Relaxed structures: MoRu2Ni

One point defect at a time was put into MoRu2Ni: Ni vacancy; Mo-on-Ni antisite. The perfect cell has 32 atoms. Its lattice was held, and the atoms relaxed.

A neutral Ni vacancy in MoRu2Ni (P4/mmm), 32-atom cell, relaxed in r2SCAN:
{"group": "I4/mmm", "cell": {"a": 7.614, "c": 14.6}, "sites": [["Mo", "8f", 0.25, 0.25, 0.25], ["Mo", "8h", 0.2451, 0.2451, 0.5], ["Ni", "2a", 0, 0, 0], ["Ni", "4c", 0, 0.5, 0], ["Ni", "4d", 0, 0.5, 0.25], ["Ni", "4e", 0, 0, 0.2506], ["Ru", "16n", 0, 0.2494, 0.1248], ["Ru", "16n", 0, 0.2496, 0.3749]]}

A neutral Ni vacancy in MoRu2Ni (P4/mmm), 32-atom cell, relaxed in PBEsol:
{"group": "I4/mmm", "cell": {"a": 7.566, "c": 14.588}, "sites": [["Mo", "8f", 0.25, 0.25, 0.25], ["Mo", "8h", 0.2451, 0.2451, 0.5], ["Ni", "2a", 0, 0, 0], ["Ni", "4c", 0, 0.5, 0], ["Ni", "4d", 0, 0.5, 0.25], ["Ni", "4e", 0, 0, 0.2506], ["Ru", "16n", 0, 0.2494, 0.1248], ["Ru", "16n", 0, 0.2495, 0.3749]]}

A neutral Mo-on-Ni antisite in MoRu2Ni (P4/mmm), 32-atom cell, relaxed in r2SCAN:
{"group": "I4/mmm", "cell": {"a": 7.614, "c": 14.6}, "sites": [["Mo", "2b", 0, 0, 0.5], ["Mo", "8f", 0.25, 0.25, 0.25], ["Mo", "8h", 0.2458, 0.2458, 0], ["Ni", "2a", 0, 0, 0], ["Ni", "4c", 0, 0.5, 0], ["Ni", "4d", 0, 0.5, 0.25], ["Ni", "4e", 0, 0, 0.2507], ["Ru", "16n", 0, 0.2495, 0.1264], ["Ru", "16n", 0, 0.2557, 0.3741]]}

A neutral Mo-on-Ni antisite in MoRu2Ni (P4/mmm), 32-atom cell, relaxed in PBEsol:
{"group": "I4/mmm", "cell": {"a": 7.566, "c": 14.588}, "sites": [["Mo", "2b", 0, 0, 0.5], ["Mo", "8f", 0.25, 0.25, 0.25], ["Mo", "8h", 0.2461, 0.2461, 0], ["Ni", "2a", 0, 0, 0], ["Ni", "4c", 0, 0.5, 0], ["Ni", "4d", 0, 0.5, 0.25], ["Ni", "4e", 0, 0, 0.2506], ["Ru", "16n", 0, 0.2496, 0.1263], ["Ru", "16n", 0, 0.2554, 0.3741]]}
